Relaxed structures: MgZnO2

A uniaxial stress strained MgZnO2 along [0001]. Positive strain is tensile. The atoms and the rest of the lattice relaxed, so that the only stress is the imposed one.

MgZnO2 (P3m1), -0.8% uniaxial strain along [0001], relaxed in PBE (VASP):
{"group": "P3m1", "cell": {"a": 3.306, "c": 15.518}, "sites": [["Mg", "1a", 0, 0, 0.1641], ["Mg", "1a", 0, 0, 0.497], ["Mg", "1c", "2/3", "1/3", 0.9986], ["O", "1a", 0, 0, 0.293], ["O", "1a", 0, 0, 0.626], ["O", "1a", 0, 0, 0.9641], ["O", "1c", "2/3", "1/3", 0.127], ["O", "1c", "2/3", "1/3", 0.4622], ["O", "1c", "2/3", "1/3", 0.7958], ["Zn", "1a", 0, 0, 0.8344], ["Zn", "1c", "2/3", "1/3", 0.3328], ["Zn", "1c", "2/3", "1/3", 0.6657]]}

MgZnO2 (P3m1), +0.8% uniaxial strain along [0001], relaxed in PBE (VASP):
{"group": "P3m1", "cell": {"a": 3.29, "c": 15.768}, "sites": [["Mg", "1a", 0, 0, 0.165], ["Mg", "1a", 0, 0, 0.4979], ["Mg", "1c", "2/3", "1/3", 0.9994], ["O", "1a", 0, 0, 0.2922], ["O", "1a", 0, 0, 0.6252], ["O", "1a", 0, 0, 0.9631], ["O", "1c", "2/3", "1/3", 0.1263], ["O", "1c", "2/3", "1/3", 0.4614], ["O", "1c", "2/3", "1/3", 0.7948], ["Zn", "1a", 0, 0, 0.8353], ["Zn", "1c", "2/3", "1/3", 0.3337], ["Zn", "1c", "2/3", "1/3", 0.6666]]}

MgZnO2 (P3m1), +1.6% uniaxial strain along [0001], relaxed in PBE (VASP):
{"group": "P3m1", "cell": {"a": 3.283, "c": 15.893}, "sites": [["Mg", "1a", 0, 0, 0.1653], ["Mg", "1a", 0, 0, 0.4982], ["Mg", "1c", "2/3", "1/3", 0.9997], ["O", "1a", 0, 0, 0.2918], ["O", "1a", 0, 0, 0.6248], ["O", "1a", 0, 0, 0.9627], ["O", "1c", "2/3", "1/3", 0.1259], ["O", "1c", "2/3", "1/3", 0.461], ["O", "1c", "2/3", "1/3", 0.7943], ["Zn", "1a", 0, 0, 0.8356], ["Zn", "1c", "2/3", "1/3", 0.3342], ["Zn", "1c", "2/3", "1/3", 0.667]]}

MgZnO2 (P3m1), +1.6% uniaxial strain along [0001], other dimensions held, relaxed in PBE (VASP):
{"group": "P3m1", "cell": {"a": 3.298, "c": 15.893}, "sites": [["Mg", "1a", 0, 0, 0.1652], ["Mg", "1a", 0, 0, 0.4981], ["Mg", "1c", "2/3", "1/3", 0.9995], ["O", "1a", 0, 0, 0.292], ["O", "1a", 0, 0, 0.625], ["O", "1a", 0, 0, 0.9628], ["O", "1c", "2/3", "1/3", 0.1261], ["O", "1c", "2/3", "1/3", 0.4611], ["O", "1c", "2/3", "1/3", 0.7945], ["Zn", "1a", 0, 0, 0.8354], ["Zn", "1c", "2/3", "1/3", 0.334], ["Zn", "1c", "2/3", "1/3", 0.6668]]}
